Relaxed structures: SnCl2

One point defect at a time was put into SnCl2: Cl vacancy (site 1 of 3); Sn vacancy (6-fold site); Cu interstitial. The perfect cell has 27 atoms. Its lattice was held, and the atoms relaxed.

SnCl2 (C2/m), relaxed in rVV10:
{"group": "C2/m", "cell": {"a": 12.388, "b": 4.195, "c": 9.611, "beta": 91.98}, "sites": [["Cl", "4i", 0.0755, 0, 0.7204], ["Cl", "4i", 0.1436, 0.5, 0.4371], ["Cl", "4i", 0.1496, 0.5, 0.0694], ["Sn", "2a", 0, 0, 0], ["Sn", "4i", 0.2317, 0.5, 0.6982]]}

A neutral Cl vacancy (site 1 of 3) in SnCl2 (C2/m), 27-atom cell, spin-polarized, relaxed in rVV10:
26
Lattice="6.1935 -6.2921 -0.0723 -6.1935 -6.2921 0.0723 0.2199 0 -9.6087" pbc="T T T"
Sn 0.428 -4.232 -9.428
Cl 1.815 -10.568 -9.06
Cl 1.983 -6.794 -9.011
Cl -4.083 -8.028 -8.881
Cl 5.302 -6.327 -7.149
Cl -0.761 -8.512 -6.909
Cl -0.72 -4.126 -6.886
Sn 3.443 -8.317 -6.824
Sn 3.559 -4.276 -6.725
Sn -2.695 -6.255 -6.578
Cl 1.863 -6.33 -5.473
Cl 1.888 -10.609 -5.368
Cl 1.888 -1.918 -5.323
Cl -1.715 -10.575 -4.165
Cl -1.599 -6.28 -4.092
Cl -1.699 -2.087 -4.122
Sn 2.813 -6.087 -2.896
Sn -3.15 -3.995 -2.851
Sn -3.413 -8.024 -2.768
Cl 0.975 -8.486 -2.685
Cl 0.985 -4.068 -2.672
Cl 4.142 -4.515 -0.663
Sn -5.892 -6.377 -0.627
Cl -1.605 -2.308 -0.567
Cl -1.704 -5.991 -0.536
Sn -0.25 -8.53 -0.081

A neutral Sn vacancy (6-fold site) in SnCl2 (C2/m), 27-atom cell, relaxed in rVV10:
26
Lattice="6.1935 -6.2921 -0.0723 -6.1935 -6.2921 0.0723 0.2199 0 -9.6087" pbc="T T T"
Sn 0.206 -8.533 -9.591
Cl 1.858 -10.272 -9.008
Cl 1.796 -6.671 -9.011
Cl 1.982 -2.1 -8.982
Cl -0.663 -8.466 -7.174
Cl 5.299 -6.254 -7.195
Sn 3.586 -8.315 -6.852
Cl -0.825 -4.107 -6.907
Sn 3.471 -4.314 -6.762
Sn -2.958 -6.254 -6.586
Cl 1.876 -6.267 -5.356
Cl 1.893 -2.01 -5.42
Cl 1.827 -10.528 -5.344
Cl -1.637 -10.524 -4.226
Cl -1.684 -6.264 -4.219
Cl -1.698 -2.011 -4.158
Sn 3.162 -6.271 -2.979
Sn -3.294 -4.328 -2.812
Sn -3.394 -8.348 -2.723
Cl 1.006 -4.114 -2.679
Cl 0.856 -8.456 -2.4
Cl -5.1 -6.263 -2.369
Cl -1.635 -10.297 -0.571
Cl -1.643 -6.707 -0.559
Cl -1.795 -1.997 -0.6
Sn -0.056 -3.821 -0.004

A neutral Cu interstitial in SnCl2 (C2/m), 27-atom cell, spin-polarized, relaxed in rVV10:
28
Lattice="6.1935 -6.2921 -0.0723 -6.1935 -6.2921 0.0723 0.2199 0 -9.6087" pbc="T T T"
Sn 0.454 -8.386 -9.493
Sn -5.738 -6.287 -9.423
Cl -3.518 -4.188 -9.184
Cl 1.942 -6.037 -8.996
Cl 1.94 -2.348 -8.996
Cu 0.633 -4.192 -8.575
Cl 5.513 -6.408 -6.878
Sn 3.528 -8.358 -6.801
Cl -0.695 -8.265 -6.806
Cl -0.753 -4.204 -6.768
Sn -2.684 -6.345 -6.728
Sn 3.64 -4.205 -6.726
Cl 1.78 -10.475 -5.823
Cl 2.004 -6.233 -5.484
Cl 1.997 -2.166 -5.482
Cl -1.524 -10.486 -4.165
Cl -1.863 -6.156 -4.139
Cl -1.852 -2.237 -4.137
Sn -3.649 -4.193 -3.112
Sn 2.965 -6.208 -2.913
Sn -3.235 -8.475 -2.839
Cl 1.038 -4.199 -2.802
Cl 0.881 -8.086 -2.617
Cl -5.314 -6.594 -2.548
Sn -1.245 -4.192 -0.975
Cl -1.578 -10.484 -0.578
Cl 4.317 -7.803 -0.57
Cl -1.88 -6.871 -0.501
